Relaxed structures: Mn2HfZr2S8

In Mn2HfZr2S8, every Mn atom was replaced by Cr, Co or Cu. Each began in the structure of Mn2HfZr2S8, and the atoms and the lattice relaxed within its symmetry.

Mn2HfZr2S8 (C2/m), spin-polarized, relaxed in PBEsol (GPAW):
{"group": "C2/m", "cell": {"a": 11.637, "b": 7.171, "c": 6.315, "beta": 94.1}, "sites": [["Hf", "2a", 0, 0, 0], ["Mn", "4i", 0.2241, 0.5, 0.0487], ["S", "4i", 0.1232, 0.5, 0.3586], ["S", "4i", 0.1247, 0, 0.3417], ["S", "8j", 0.1307, 0.2419, 0.8485], ["Zr", "4h", 0, 0.2532, 0.5]]}

Mn2HfZr2S8 (C2/m), spin-polarized, relaxed in r2SCAN (VASP):
{"group": "C2/m", "cell": {"a": 11.967, "b": 7.329, "c": 6.428, "beta": 95.28}, "sites": [["Hf", "2a", 0, 0, 0], ["Mn", "4i", 0.2185, 0.5, 0.0577], ["S", "4i", 0.1182, 0, 0.344], ["S", "4i", 0.1208, 0.5, 0.3712], ["S", "8j", 0.1266, 0.2376, 0.8521], ["Zr", "4h", 0, 0.2544, 0.5]]}

Mn2HfZr2S8 (C2/m), spin-polarized, relaxed in LDA (SIESTA) (doubtful):
{"group": "C2/m", "cell": {"a": 11.173, "b": 6.943, "c": 6.077, "beta": 90.49}, "sites": [["Hf", "2a", 0, 0, 0], ["Mn", "4i", 0.2413, 0.5, 0.0121], ["S", "4i", 0.1241, 0.5, 0.3195], ["S", "4i", 0.1375, 0, 0.3281], ["S", "8j", 0.1371, 0.2467, 0.8393], ["Zr", "4h", 0, 0.2532, 0.5]]}

Cr2HfZr2S8 (C2/m), spin-polarized, relaxed in r2SCAN (VASP) (doubtful):
{"group": "C2/m", "cell": {"a": 11.855, "b": 7.207, "c": 6.434, "beta": 95.33}, "sites": [["Cr", "4i", 0.2285, 0.5, 0.0447], ["Hf", "2a", 0, 0, 0], ["S", "4i", 0.1188, 0, 0.3413], ["S", "4i", 0.1189, 0.5, 0.3556], ["S", "8j", 0.1307, 0.2396, 0.8542], ["Zr", "4h", 0, 0.2589, 0.5]]}

Cr2HfZr2S8 (C2/m), spin-polarized, relaxed in LDA (SIESTA):
{"group": "C2/m", "cell": {"a": 11.161, "b": 6.997, "c": 6.07, "beta": 90.32}, "sites": [["Cr", "4i", 0.24, 0.5, 0.0095], ["Hf", "2a", 0, 0, 0], ["S", "4i", 0.1224, 0.5, 0.3176], ["S", "4i", 0.1373, 0, 0.3268], ["S", "8j", 0.1386, 0.2446, 0.838], ["Zr", "4h", 0, 0.2524, 0.5]]}

Co2HfZr2S8 (C2/m), relaxed in r2SCAN (VASP) (doubtful: a missing or small moment may come from starting with too little spin, or none):
{"group": "C2/m", "cell": {"a": 11.11, "b": 7.052, "c": 6.184, "beta": 91.91}, "sites": [["Co", "4i", 0.2357, 0.5, 0.0221], ["Hf", "2a", 0, 0, 0], ["S", "4i", 0.1154, 0.5, 0.3062], ["S", "4i", 0.1332, 0, 0.3304], ["S", "8j", 0.1432, 0.242, 0.8484], ["Zr", "4h", 0, 0.2584, 0.5]]}

Co2HfZr2S8 (C2/m), relaxed in LDA (SIESTA):
{"group": "C2/m", "cell": {"a": 10.827, "b": 6.934, "c": 5.976, "beta": 91.26}, "sites": [["Co", "4i", 0.2391, 0.5, 0.0131], ["Hf", "2a", 0, 0, 0], ["S", "4i", 0.1201, 0.5, 0.3042], ["S", "4i", 0.1422, 0, 0.3298], ["S", "8j", 0.1443, 0.2453, 0.8458], ["Zr", "4h", 0, 0.2537, 0.5]]}

Cu2HfZr2S8 (C2/m), relaxed in r2SCAN (VASP):
{"group": "C2/m", "cell": {"a": 11.586, "b": 7.127, "c": 6.447, "beta": 97.26}, "sites": [["Cu", "4i", 0.2243, 0.5, 0.0542], ["Hf", "2a", 0, 0, 0], ["S", "4i", 0.1161, 0.5, 0.3485], ["S", "4i", 0.1227, 0, 0.3503], ["S", "8j", 0.1339, 0.24, 0.8601], ["Zr", "4h", 0, 0.2568, 0.5]]}

Cu2HfZr2S8 (C2/m), relaxed in LDA (SIESTA):
{"group": "C2/m", "cell": {"a": 11.158, "b": 7.021, "c": 6.313, "beta": 96.85}, "sites": [["Cu", "4i", 0.2257, 0.5, 0.0575], ["Hf", "2a", 0, 0, 0], ["S", "4i", 0.1246, 0.5, 0.357], ["S", "4i", 0.1304, 0, 0.3515], ["S", "8j", 0.1324, 0.2468, 0.8592], ["Zr", "4h", 0, 0.2539, 0.5]]}

Co2HfZr2S8 (C2/m), held on the lattice of Mn2HfZr2S8, spin-polarized, relaxed in PBEsol (GPAW):
{"group": "C2/m", "cell": {"a": 11.637, "b": 7.172, "c": 6.315, "beta": 94.1}, "sites": [["Co", "4i", 0.2334, 0.5, 0.0366], ["Hf", "2a", 0, 0, 0], ["S", "4i", 0.1125, 0.5, 0.3183], ["S", "4i", 0.1224, 0, 0.3428], ["S", "8j", 0.1423, 0.24, 0.858], ["Zr", "4h", 0, 0.2595, 0.5]]}

Co2HfZr2S8 (C2/m), held on the lattice of Mn2HfZr2S8, spin-polarized, relaxed in LDA (SIESTA) (doubtful):
{"group": "C2/m", "cell": {"a": 11.174, "b": 6.945, "c": 6.077, "beta": 90.49}, "sites": [["Co", "4i", 0.2391, 0.5, 0.0162], ["Hf", "2a", 0, 0, 0], ["S", "4i", 0.1173, 0.5, 0.301], ["S", "4i", 0.1364, 0, 0.3238], ["S", "8j", 0.1446, 0.2438, 0.8456], ["Zr", "4h", 0, 0.2556, 0.5]]}
